Computed properties of IrPd2RuGe2 (P4/nmm)

IrPd2RuGe2 was built from IrPd2NiGe2 (P4/nmm; itself made from PdNiGe by substitution) by replacing Ni by Ru.

How was it computed?
Structure relaxed by PBEsol in a DFT program. Relaxed separately: the machine-learned potential MACE-MPA-0.

Computing times, on virtual CPUs of a shared Intel Xeon (Granite Rapids) server
Method | k-points | One run
PBEsol | 8×8×3 | 3.9 min on 2 CPUs
MACE-MPA-0 | n/a | under 1 s on 1 CPU
One run is the wall time to compute the 12-atom cell from scratch, at fixed geometry with those k-points, plus any analysis of its bands, orbitals and charges, which differs between methods.

A machine-learned potential finds that this structure, once disturbed, distorts and gains at least 13 meV per atom. The density of states is a broadened average over interpolated bands, and can be 20% or more from the value at the Fermi level itself. The spins were started parallel, and another order may lie lower.

Where are the atoms?
The crystal is tetragonal (P4/nmm). Its primitive cell in fractional coordinates:
a, b, c = 3.825, 3.825, 12.48 Å; α, β, γ = 90°, 90°, 90°
Ru 0.5 0.5 0.5
Ru 0 0 0.5
Ge 0.5 0 0.127
Ge 0 0.5 0.3732
Ge 0.5 0 0.6268
Ge 0 0.5 0.873
Pd 0.5 0 0.3217
Pd 0 0.5 0.1823
Pd 0.5 0 0.8177
Pd 0 0.5 0.6783
Ir 0.5 0.5 0
Ir 0 0 0

What is known of its stability?
At 0 K, MACE-MPA-0 finds it unstable against strain.

What does the calculation predict?
Property | PBEsol | MACE-MPA-0
Formation energy (eV/atom) | −0.178 | −0.210
Spin moment per atom (μB) | 0.10 | n/a
Volume per atom (Å³) | 15.22 | 15.78
Density of states within 0.4 eV of E_F (states/eV per atom) | 0.88 | n/a

It has no band gap in PBEsol, and the states at the Fermi level are mainly Ru d and Pd d.